Crystal record: IrNi3Si8 (Cmmm)

This crystal was built from CoNi3Si8 (Cmmm; itself made from NiSi2 by substitution) by replacing Co by Ir.

The geometry is from PBEsol (VASP, 450 eV cutoff) under symmetry constraints. Values from the machine-learned potential MACE-MPA-0 follow a separate relaxation.

Computing times, on virtual CPUs of a shared server
Method | k-points | One run
PBEsol (VASP) | 5×5×9 | 4.6 min on 1 CPU
r2SCAN (VASP) | 5×5×9 | 7.8 min on 2 CPUs
MACE-MPA-0 | n/a | under 1 s on 1 CPU
One run is the wall time to compute the 12-atom cell from scratch, at fixed geometry with those k-points, plus any analysis of its bands, orbitals and charges, which differs between methods.

The density of states is a broadened average over interpolated bands, and can be 20% or more from the value at the Fermi level itself. The properties listed below are for a state with no moment on Ni.

Formation energy (eV/atom): PBEsol gives −0.481, MACE-MPA-0 gives −0.390
Volume per atom (Å³): PBEsol gives 13.60, MACE-MPA-0 gives 14.00
Bulk modulus (GPa): MACE-MPA-0 gives 163
Density of states within 0.4 eV of E_F (states/eV per atom): PBEsol gives 0.24

It has no band gap in PBEsol. The tight-binding model GFN1-xTB disagrees on the volume per atom, giving 15.35 Å³. PBEsol in the program GPAW has no result, as it didn't converge within the allowed steps. PBE in the program GPAW has no result, as it didn't converge within the allowed steps.

At 0 K, MACE-MPA-0 finds no imaginary vibration in a supercell of 24 atoms.

The crystal is orthorhombic (Cmmm). Its primitive cell in extended XYZ format, in Å:
12
Lattice="3.8739 -5.4277 0 3.8739 5.4277 0 0 0 3.8816" pbc="T T T"
Si 1.982 1.396 0
Si 1.982 -1.396 0
Si 5.766 1.396 0
Si 5.766 -1.396 0
Si 3.874 3.995 1.941
Si 3.874 1.36 1.941
Si 3.874 -1.36 1.941
Si 3.874 -3.995 1.941
Ir 0 0 0
Ni 3.874 0 0
Ni 1.937 2.714 1.941
Ni 1.937 -2.714 1.941